Relaxed structures: Sr4Ti3O10

Shear strain was applied to Sr4Ti3O10 between [110] and [001]. The strain is the decrease of the right angle between them, in hundredths of a radian. Only the atoms relaxed in the strained cells.

Sr4Ti3O10 (I4/mmm), relaxed in HSE06 (VASP):
{"group": "I4/mmm", "cell": {"a": 3.897, "c": 28.107}, "sites": [["O", "4c", 0, 0.5, 0], ["O", "4e", 0, 0, 0.0694], ["O", "4e", 0, 0, 0.2089], ["O", "8g", 0, 0.5, 0.1389], ["Sr", "4e", 0, 0, 0.2976], ["Sr", "4e", 0, 0, 0.4316], ["Ti", "2a", 0, 0, 0], ["Ti", "4e", 0, 0, 0.14]]}

Sr4Ti3O10 (I4/mmm), +1.5% shear strain between [110] and [001], relaxed in HSE06 (VASP):
{"group": "C2/m", "cell": {"a": 5.511, "b": 5.511, "c": 14.281, "beta": 100.26}, "sites": [["O", "4e", 0.25, 0.25, 0], ["O", "4i", 0.0676, 0, 0.1387], ["O", "4i", 0.2029, 0, 0.4178], ["O", "8j", 0.1138, 0.2503, 0.7222], ["Sr", "4i", 0.0673, 0.5, 0.1369], ["Sr", "4i", 0.1999, 0.5, 0.4048], ["Ti", "2a", 0, 0, 0], ["Ti", "4i", 0.1391, 0, 0.2801]]}

Sr4Ti3O10 (I4/mmm), +1.5% shear strain between [110] and [001], relaxed in PBEsol (VASP):
{"group": "C2/m", "cell": {"a": 5.506, "b": 5.506, "c": 14.244, "beta": 100.28}, "sites": [["O", "4e", 0.25, 0.25, 0], ["O", "4i", 0.0679, 0, 0.1391], ["O", "4i", 0.2038, 0, 0.4193], ["O", "8j", 0.1133, 0.2503, 0.722], ["Sr", "4i", 0.0674, 0.5, 0.137], ["Sr", "4i", 0.1999, 0.5, 0.4047], ["Ti", "2a", 0, 0, 0], ["Ti", "4i", 0.1393, 0, 0.2806]]}

Sr4Ti3O10 (I4/mmm), +1.5% shear strain between [110] and [001], relaxed in r2SCAN (VASP):
{"group": "C2/m", "cell": {"a": 5.531, "b": 5.531, "c": 14.328, "beta": 100.27}, "sites": [["O", "4e", 0.25, 0.25, 0], ["O", "4i", 0.0678, 0, 0.1388], ["O", "4i", 0.2035, 0, 0.4185], ["O", "8j", 0.1137, 0.2503, 0.7223], ["Sr", "4i", 0.0671, 0.5, 0.137], ["Sr", "4i", 0.1996, 0.5, 0.4048], ["Ti", "2a", 0, 0, 0], ["Ti", "4i", 0.1386, 0, 0.2801]]}

Sr4Ti3O10 (I4/mmm), +3% shear strain between [110] and [001], relaxed in HSE06 (VASP):
{"group": "C2/m", "cell": {"a": 5.512, "b": 5.511, "c": 14.241, "beta": 99.43}, "sites": [["O", "4e", 0.25, 0.25, 0], ["O", "4i", 0.0659, 0, 0.1387], ["O", "4i", 0.197, 0, 0.4178], ["O", "8j", 0.1164, 0.2507, 0.7222], ["Sr", "4i", 0.0661, 0.5, 0.1368], ["Sr", "4i", 0.1975, 0.5, 0.4049], ["Ti", "2a", 0, 0, 0], ["Ti", "4i", 0.1381, 0, 0.2801]]}

Sr4Ti3O10 (I4/mmm), +3% shear strain between [110] and [001], relaxed in PBEsol (VASP):
{"group": "C2/m", "cell": {"a": 5.506, "b": 5.506, "c": 14.205, "beta": 99.45}, "sites": [["O", "4e", 0.25, 0.25, 0], ["O", "4i", 0.0663, 0, 0.1391], ["O", "4i", 0.1982, 0, 0.4193], ["O", "8j", 0.1156, 0.2505, 0.722], ["Sr", "4i", 0.0662, 0.5, 0.137], ["Sr", "4i", 0.1976, 0.5, 0.4047], ["Ti", "2a", 0, 0, 0], ["Ti", "4i", 0.1384, 0, 0.2806]]}

Sr4Ti3O10 (I4/mmm), +3% shear strain between [110] and [001], relaxed in r2SCAN (VASP):
{"group": "C2/m", "cell": {"a": 5.531, "b": 5.531, "c": 14.288, "beta": 99.44}, "sites": [["O", "4e", 0.25, 0.25, 0], ["O", "4i", 0.0662, 0, 0.1389], ["O", "4i", 0.1979, 0, 0.4186], ["O", "8j", 0.1161, 0.2505, 0.7222], ["Sr", "4i", 0.0659, 0.5, 0.137], ["Sr", "4i", 0.197, 0.5, 0.4049], ["Ti", "2a", 0, 0, 0], ["Ti", "4i", 0.1373, 0, 0.2801]]}

Sr4Ti3O10 (I4/mmm), +4.5% shear strain between [110] and [001], relaxed in HSE06 (VASP):
{"group": "C2/m", "cell": {"a": 5.512, "b": 5.511, "c": 14.203, "beta": 98.6}, "sites": [["O", "4e", 0.25, 0.25, 0], ["O", "4i", 0.0643, 0, 0.1388], ["O", "4i", 0.1913, 0, 0.4179], ["O", "8j", 0.1189, 0.251, 0.7222], ["Sr", "4i", 0.0649, 0.5, 0.1368], ["Sr", "4i", 0.195, 0.5, 0.405], ["Ti", "2a", 0, 0, 0], ["Ti", "4i", 0.137, 0, 0.2802]]}

Sr4Ti3O10 (I4/mmm), +4.5% shear strain between [110] and [001], relaxed in PBEsol (VASP):
{"group": "C2/m", "cell": {"a": 5.507, "b": 5.506, "c": 14.166, "beta": 98.62}, "sites": [["O", "4e", 0.25, 0.25, 0], ["O", "4i", 0.0648, 0, 0.1391], ["O", "4i", 0.1927, 0, 0.4194], ["O", "8j", 0.1178, 0.2508, 0.7219], ["Sr", "4i", 0.065, 0.5, 0.137], ["Sr", "4i", 0.1951, 0.5, 0.4048], ["Ti", "2a", 0, 0, 0], ["Ti", "4i", 0.1373, 0, 0.2807]]}

Sr4Ti3O10 (I4/mmm), +4.5% shear strain between [110] and [001], relaxed in r2SCAN (VASP):
{"group": "C2/m", "cell": {"a": 5.532, "b": 5.531, "c": 14.249, "beta": 98.6}, "sites": [["O", "4e", 0.25, 0.25, 0], ["O", "4i", 0.0647, 0, 0.1389], ["O", "4i", 0.1923, 0, 0.4186], ["O", "8j", 0.1185, 0.2508, 0.7222], ["Sr", "4i", 0.0647, 0.5, 0.137], ["Sr", "4i", 0.1943, 0.5, 0.405], ["Ti", "2a", 0, 0, 0], ["Ti", "4i", 0.136, 0, 0.2802]]}
